Relaxed structures: Sc8Au6InSn

In Sc8Au6InSn, every Sn atom was replaced by Zn, Ga or Cd. Each began in the structure of Sc8Au6InSn, and the atoms and the lattice relaxed within its symmetry.

Sc8Au6ZnIn (C2/m), relaxed in PBEsol (VASP):
{"group": "C2/m", "cell": {"a": 15.851, "b": 4.753, "c": 8.258, "beta": 99.83}, "sites": [["Au", "4i", 0.1119, 0, 0.8709], ["Au", "4i", 0.1148, 0.5, 0.372], ["Au", "4i", 0.2493, 0, 0.2506], ["In", "2b", 0, 0.5, 0], ["Sc", "4i", 0.0667, 0.5, 0.6816], ["Sc", "4i", 0.0686, 0, 0.1979], ["Sc", "4i", 0.1893, 0, 0.5653], ["Sc", "4i", 0.1929, 0.5, 0.0627], ["Zn", "2c", 0, 0, 0.5]]}

Sc8Au6InGa (C2/m), relaxed in PBEsol (VASP):
{"group": "C2/m", "cell": {"a": 15.848, "b": 4.765, "c": 8.256, "beta": 99.92}, "sites": [["Au", "4i", 0.1119, 0.5, 0.3727], ["Au", "4i", 0.1164, 0, 0.8694], ["Au", "4i", 0.2493, 0, 0.2475], ["Ga", "2b", 0, 0.5, 0], ["In", "2c", 0, 0, 0.5], ["Sc", "4i", 0.0665, 0, 0.1822], ["Sc", "4i", 0.069, 0.5, 0.6966], ["Sc", "4i", 0.1893, 0.5, 0.0653], ["Sc", "4i", 0.1932, 0, 0.5624]]}

Sc8Au6CdIn (C2/m), relaxed in PBEsol (VASP):
{"group": "C2/m", "cell": {"a": 15.935, "b": 4.786, "c": 8.303, "beta": 99.93}, "sites": [["Au", "4i", 0.112, 0, 0.8708], ["Au", "4i", 0.1121, 0.5, 0.371], ["Au", "4i", 0.2488, 0, 0.2488], ["Cd", "2c", 0, 0, 0.5], ["In", "2b", 0, 0.5, 0], ["Sc", "4i", 0.07, 0, 0.1923], ["Sc", "4i", 0.0706, 0.5, 0.688], ["Sc", "4i", 0.1933, 0, 0.5649], ["Sc", "4i", 0.1934, 0.5, 0.064]]}
